Relaxed structures: Ga2Te5

In Ga2Te5, one Ga atom in 8 was replaced by Ni or In. All runs used one cell of 28 atoms, in which the atoms and the lattice relaxed.

Ni substituting for Ga in Ga2Te5 (I4/m), 1 in 8, spin-polarized, relaxed in r2SCAN:
{"group": "I-4", "cell": {"a": 11.509, "c": 13.758}, "sites": [["Ga", "2a", 0, 0, 0], ["Ga", "2b", 0, 0, 0.5], ["Ga", "2d", 0, 0.5, 0.75], ["Ga", "4e", 0, 0, 0.2503], ["Ga", "4f", 0, 0.5, 0.0018], ["Ni", "2c", 0, 0.5, 0.25], ["Te", "8g", 0.0002, 0.6699, 0.3688], ["Te", "8g", 0.0032, 0.1751, 0.6248], ["Te", "8g", 0.0035, 0.175, 0.1247], ["Te", "8g", 0.004, 0.6745, 0.876], ["Te", "8g", 0.2481, 0.7489, 0.1256]]}

Ni substituting for Ga in Ga2Te5 (I4/m), 1 in 8, spin-polarized, relaxed in PBEsol (doubtful):
{"group": "I-4", "cell": {"a": 10.964, "c": 13.793}, "sites": [["Ga", "2a", 0, 0, 0], ["Ga", "2b", 0, 0, 0.5], ["Ga", "2d", 0, 0.5, 0.75], ["Ga", "4e", 0, 0, 0.25], ["Ga", "4f", 0, 0.5, 0.5071], ["Ni", "2c", 0, 0.5, 0.25], ["Te", "8g", 0.0139, 0.6672, 0.3701], ["Te", "8g", 0.0145, 0.1838, 0.1245], ["Te", "8g", 0.0155, 0.686, 0.8715], ["Te", "8g", 0.0195, 0.1821, 0.6247], ["Te", "8g", 0.2468, 0.2529, 0.3724]]}

Ni substituting for Ga in Ga2Te5 (I4/m), 1 in 8, spin-polarized, relaxed in HSE06:
{"group": "I-4", "cell": {"a": 11.448, "c": 13.819}, "sites": [["Ga", "2a", 0, 0, 0], ["Ga", "2b", 0, 0, 0.5], ["Ga", "2d", 0, 0.5, 0.75], ["Ga", "4e", 0, 0, 0.2504], ["Ga", "4f", 0, 0.5, 0.0004], ["Ni", "2c", 0, 0.5, 0.25], ["Te", "8g", 0.0001, 0.33, 0.3707], ["Te", "8g", 0.0022, 0.1751, 0.625], ["Te", "8g", 0.0025, 0.1752, 0.1247], ["Te", "8g", 0.0029, 0.675, 0.8755], ["Te", "8g", 0.2478, 0.75, 0.126]]}

In substituting for Ga in Ga2Te5 (I4/m), 1 in 8, relaxed in r2SCAN:
{"group": "I-4", "cell": {"a": 11.551, "c": 13.968}, "sites": [["Ga", "2a", 0, 0, 0], ["Ga", "2b", 0, 0, 0.5], ["Ga", "2d", 0, 0.5, 0.75], ["Ga", "4e", 0, 0, 0.2491], ["Ga", "4f", 0, 0.5, 0.5033], ["In", "2c", 0, 0.5, 0.25], ["Te", "8g", 0.0015, 0.1736, 0.1246], ["Te", "8g", 0.0024, 0.1729, 0.6256], ["Te", "8g", 0.0026, 0.6744, 0.8732], ["Te", "8g", 0.0034, 0.68, 0.3851], ["Te", "8g", 0.2486, 0.7498, 0.6235]]}

In substituting for Ga in Ga2Te5 (I4/m), 1 in 8, relaxed in PBEsol:
{"group": "I-4", "cell": {"a": 11.158, "c": 13.757}, "sites": [["Ga", "2a", 0, 0, 0], ["Ga", "2b", 0, 0, 0.5], ["Ga", "2d", 0, 0.5, 0.75], ["Ga", "4e", 0, 0, 0.2488], ["Ga", "4f", 0, 0.5, 0.5032], ["In", "2c", 0, 0.5, 0.25], ["Te", "8g", 0.0106, 0.1813, 0.1243], ["Te", "8g", 0.0114, 0.1804, 0.6258], ["Te", "8g", 0.0115, 0.6821, 0.8732], ["Te", "8g", 0.0126, 0.688, 0.385], ["Te", "8g", 0.2489, 0.7499, 0.6236]]}

In substituting for Ga in Ga2Te5 (I4/m), 1 in 8, relaxed in HSE06:
{"group": "I-4", "cell": {"a": 11.513, "c": 13.979}, "sites": [["Ga", "2a", 0, 0, 0], ["Ga", "2b", 0, 0, 0.5], ["Ga", "2d", 0, 0.5, 0.75], ["Ga", "4e", 0, 0, 0.249], ["Ga", "4f", 0, 0.5, 0.5033], ["In", "2c", 0, 0.5, 0.25], ["Te", "8g", 0.0001, 0.8263, 0.1245], ["Te", "8g", 0.001, 0.6745, 0.8731], ["Te", "8g", 0.0011, 0.173, 0.6255], ["Te", "8g", 0.0021, 0.6801, 0.3849], ["Te", "8g", 0.2483, 0.7499, 0.6234]]}
